Relaxed structures: Ta3W3Mo2

One point defect at a time was put into Ta3W3Mo2: Mo-on-Ta antisite (next to 8 W); Mo-on-Ta antisite (next to 2 Mo and 6 W). The perfect cell has 32 atoms. Its lattice was held, and the atoms relaxed.

Ta3W3Mo2 (P-1), relaxed in r2SCAN:
{"group": "P-1", "cell": {"a": 3.204, "b": 4.551, "c": 9.466, "alpha": 103.91, "beta": 99.74, "gamma": 90.0}, "sites": [["Mo", "2i", 0.2478, 0.2478, 0.4959], ["Ta", "1a", 0, 0, 0], ["Ta", "2i", 0.1252, 0.6253, 0.2507], ["W", "1e", 0.5, 0.5, 0], ["W", "2i", 0.3715, 0.8715, 0.7431]]}

Ta3W3Mo2 (P-1), relaxed in PBEsol:
{"group": "P-1", "cell": {"a": 3.186, "b": 4.522, "c": 9.415, "alpha": 103.9, "beta": 99.74, "gamma": 90.0}, "sites": [["Mo", "2i", 0.2481, 0.2481, 0.4963], ["Ta", "1a", 0, 0, 0], ["Ta", "2i", 0.1255, 0.6256, 0.2512], ["W", "1e", 0.5, 0.5, 0], ["W", "2i", 0.3716, 0.8716, 0.7433]]}

A neutral Mo-on-Ta antisite (next to 8 W) in Ta3W3Mo2 (P-1), 32-atom cell, relaxed in r2SCAN:
{"group": "P-1", "cell": {"a": 7.86, "b": 7.86, "c": 9.466, "alpha": 90.07, "beta": 106.09, "gamma": 109.24}, "sites": [["Mo", "1a", 0, 0, 0], ["Mo", "2i", 0.0643, 0.6884, 0.5041], ["Mo", "2i", 0.1855, 0.0616, 0.4955], ["Mo", "2i", 0.3137, 0.4378, 0.5038], ["Mo", "2i", 0.436, 0.8123, 0.496], ["Ta", "1e", 0.5, 0.5, 0], ["Ta", "2i", 0.0938, 0.5313, 0.2503], ["Ta", "2i", 0.1562, 0.219, 0.749], ["Ta", "2i", 0.2504, 0.7495, 0], ["Ta", "2i", 0.3445, 0.2817, 0.2512], ["Ta", "2i", 0.4063, 0.9687, 0.7497], ["W", "2i", 0.0286, 0.8443, 0.7454], ["W", "2i", 0.1235, 0.3718, 0], ["W", "2i", 0.2195, 0.9078, 0.2546], ["W", "2i", 0.2786, 0.5932, 0.7437], ["W", "2i", 0.3718, 0.1235, 0], ["W", "2i", 0.471, 0.6574, 0.2564]]}

A neutral Mo-on-Ta antisite (next to 8 W) in Ta3W3Mo2 (P-1), 32-atom cell, relaxed in PBEsol:
{"group": "P-1", "cell": {"a": 7.814, "b": 7.814, "c": 9.415, "alpha": 90.06, "beta": 106.08, "gamma": 109.27}, "sites": [["Mo", "1a", 0, 0, 0], ["Mo", "2i", 0.0641, 0.6883, 0.5037], ["Mo", "2i", 0.1857, 0.0617, 0.4959], ["Mo", "2i", 0.3135, 0.4377, 0.5034], ["Mo", "2i", 0.4362, 0.8124, 0.4964], ["Ta", "1e", 0.5, 0.5, 0], ["Ta", "2i", 0.094, 0.5314, 0.2508], ["Ta", "2i", 0.156, 0.2188, 0.7487], ["Ta", "2i", 0.2503, 0.7496, 0], ["Ta", "2i", 0.3445, 0.2816, 0.2515], ["Ta", "2i", 0.406, 0.9687, 0.7492], ["W", "2i", 0.0287, 0.8442, 0.7455], ["W", "2i", 0.1236, 0.372, 0], ["W", "2i", 0.2196, 0.9077, 0.2545], ["W", "2i", 0.2787, 0.5932, 0.7439], ["W", "2i", 0.372, 0.1236, 0], ["W", "2i", 0.4709, 0.6573, 0.2562]]}

A neutral Mo-on-Ta antisite (next to 2 Mo and 6 W) in Ta3W3Mo2 (P-1), 32-atom cell, relaxed in r2SCAN:
32
Lattice="6.4086 4.5506 0 6.4086 -4.5506 0 -1.6021 -2.2753 -9.0477" pbc="T T T"
Ta 4.806 -2.268 -9.046
Ta 4.806 2.268 -9.044
Ta 4.807 -4.549 -6.782
Ta 1.602 0.002 -6.778
Ta 4.807 -0.001 -6.775
Ta 8.012 -0.001 -6.778
W 0 -2.273 -6.724
W 3.205 -2.278 -6.724
W 6.409 -2.277 -6.722
W 9.612 -2.273 -6.724
Mo 1.605 -2.274 -4.555
Mo 4.804 2.277 -4.556
Mo 6.408 -4.546 -4.486
Mo 4.817 -2.275 -4.547
Mo 8.001 -2.275 -4.547
Mo 3.204 0 -4.483
Mo 6.409 -0.006 -4.486
Mo 9.612 -0.001 -4.483
Ta 3.199 -2.275 -2.271
Mo 6.408 -2.276 -2.261
Ta 9.617 -2.276 -2.271
W 1.592 0.021 -2.323
W 4.817 -0.021 -2.322
W 8 -0.021 -2.324
W 11.226 0.021 -2.323
Ta 6.408 2.275 -2.269
W 4.822 -2.276 -0.025
W 7.994 -2.275 -0.025
Ta 3.204 0 -0.003
Ta 9.613 0 -0.004
W 4.802 2.275 -0.005
W 8.016 2.275 -0.004

A neutral Mo-on-Ta antisite (next to 2 Mo and 6 W) in Ta3W3Mo2 (P-1), 32-atom cell, relaxed in PBEsol:
32
Lattice="6.3723 4.5223 0 6.3723 -4.5223 0 -1.5931 -2.2612 -8.9992" pbc="T T T"
Ta 4.779 2.256 -8.997
Ta 4.779 -4.521 -6.741
W 0 -2.259 -6.69
W 3.187 -2.263 -6.69
W 6.372 -2.263 -6.688
W 9.557 -2.259 -6.69
Ta 1.592 0.002 -6.738
Ta 4.779 -0.001 -6.736
Ta 7.966 -0.001 -6.738
Mo 6.372 -4.517 -4.464
Mo 1.596 -2.261 -4.527
Mo 4.789 -2.261 -4.52
Mo 7.956 -2.261 -4.519
Mo 3.186 0 -4.463
Mo 6.373 -0.006 -4.464
Mo 9.558 0 -4.463
Mo 4.777 2.262 -4.528
Ta 3.183 -2.261 -2.262
Mo 6.372 -2.262 -2.253
Ta 9.561 -2.262 -2.262
W 1.584 0.02 -2.309
W 4.789 -0.02 -2.308
W 7.955 -0.019 -2.309
W 11.162 0.02 -2.309
Ta 6.372 2.261 -2.261
W 4.794 -2.261 -0.023
W 7.951 -2.261 -0.023
Ta 3.186 0 -0.002
Ta 6.372 0.005 0.001
Ta 9.559 0 -0.004
W 4.775 2.261 -0.006
W 7.97 2.261 -0.004
